Relaxed structures: HfTi2Ta3N6

A uniaxial stress strained HfTi2Ta3N6 along [001]. Positive strain is tensile. Indices refer to the conventional cell of the ordered crystal (Pmm2). The atoms and the rest of the lattice relaxed, so that the only stress is the imposed one.

HfTi2Ta3N6 (Pmm2), -1.5% uniaxial strain along [001], relaxed in PBE:
{"group": "Pmm2", "cell": {"a": 3.127, "b": 4.388, "c": 9.208}, "sites": [["Hf", "1d", 0.5, 0.5, 0.8298], ["N", "1b", 0, 0.5, 0.3318], ["N", "1b", 0, 0.5, 0.6629], ["N", "1b", 0, 0.5, 0.9997], ["N", "1c", 0.5, 0, 0.1785], ["N", "1c", 0.5, 0, 0.4976], ["N", "1c", 0.5, 0, 0.8311], ["Ta", "1a", 0, 0, 0.009], ["Ta", "1d", 0.5, 0.5, 0.1667], ["Ta", "1d", 0.5, 0.5, 0.4981], ["Ti", "1a", 0, 0, 0.3386], ["Ti", "1a", 0, 0, 0.6563]]}

HfTi2Ta3N6 (Pmm2), -0.75% uniaxial strain along [001], relaxed in PBE:
{"group": "Pmm2", "cell": {"a": 3.115, "b": 4.383, "c": 9.279}, "sites": [["Hf", "1d", 0.5, 0.5, 0.8297], ["N", "1b", 0, 0.5, 0.3317], ["N", "1b", 0, 0.5, 0.6631], ["N", "1b", 0, 0.5, 0.9992], ["N", "1c", 0.5, 0, 0.1792], ["N", "1c", 0.5, 0, 0.4975], ["N", "1c", 0.5, 0, 0.8311], ["Ta", "1a", 0, 0, 0.0096], ["Ta", "1d", 0.5, 0.5, 0.166], ["Ta", "1d", 0.5, 0.5, 0.4983], ["Ti", "1a", 0, 0, 0.3394], ["Ti", "1a", 0, 0, 0.6553]]}

HfTi2Ta3N6 (Pmm2), +0.75% uniaxial strain along [001], relaxed in PBE:
{"group": "Pmm2", "cell": {"a": 3.093, "b": 4.374, "c": 9.419}, "sites": [["Hf", "1d", 0.5, 0.5, 0.8294], ["N", "1b", 0, 0.5, 0.3315], ["N", "1b", 0, 0.5, 0.6633], ["N", "1b", 0, 0.5, 0.9985], ["N", "1c", 0.5, 0, 0.1801], ["N", "1c", 0.5, 0, 0.4974], ["N", "1c", 0.5, 0, 0.8311], ["Ta", "1a", 0, 0, 0.0104], ["Ta", "1d", 0.5, 0.5, 0.1651], ["Ta", "1d", 0.5, 0.5, 0.4988], ["Ti", "1a", 0, 0, 0.3403], ["Ti", "1a", 0, 0, 0.6541]]}

HfTi2Ta3N6 (Pmm2), +1.5% uniaxial strain along [001], relaxed in PBE:
{"group": "Pmm2", "cell": {"a": 3.082, "b": 4.37, "c": 9.489}, "sites": [["Hf", "1d", 0.5, 0.5, 0.8293], ["N", "1b", 0, 0.5, 0.3313], ["N", "1b", 0, 0.5, 0.6634], ["N", "1b", 0, 0.5, 0.9981], ["N", "1c", 0.5, 0, 0.1806], ["N", "1c", 0.5, 0, 0.4975], ["N", "1c", 0.5, 0, 0.8311], ["Ta", "1a", 0, 0, 0.0107], ["Ta", "1d", 0.5, 0.5, 0.1646], ["Ta", "1d", 0.5, 0.5, 0.4989], ["Ti", "1a", 0, 0, 0.341], ["Ti", "1a", 0, 0, 0.6535]]}

HfTi2Ta3N6 (Pmm2), +1.5% uniaxial strain along [001], other dimensions held, relaxed in PBE:
{"group": "Pmm2", "cell": {"a": 3.104, "b": 4.378, "c": 9.489}, "sites": [["Hf", "1d", 0.5, 0.5, 0.8293], ["N", "1b", 0, 0.5, 0.3313], ["N", "1b", 0, 0.5, 0.6633], ["N", "1b", 0, 0.5, 0.9984], ["N", "1c", 0.5, 0, 0.1803], ["N", "1c", 0.5, 0, 0.4972], ["N", "1c", 0.5, 0, 0.8317], ["Ta", "1a", 0, 0, 0.0109], ["Ta", "1d", 0.5, 0.5, 0.1649], ["Ta", "1d", 0.5, 0.5, 0.4988], ["Ti", "1a", 0, 0, 0.3407], ["Ti", "1a", 0, 0, 0.6531]]}
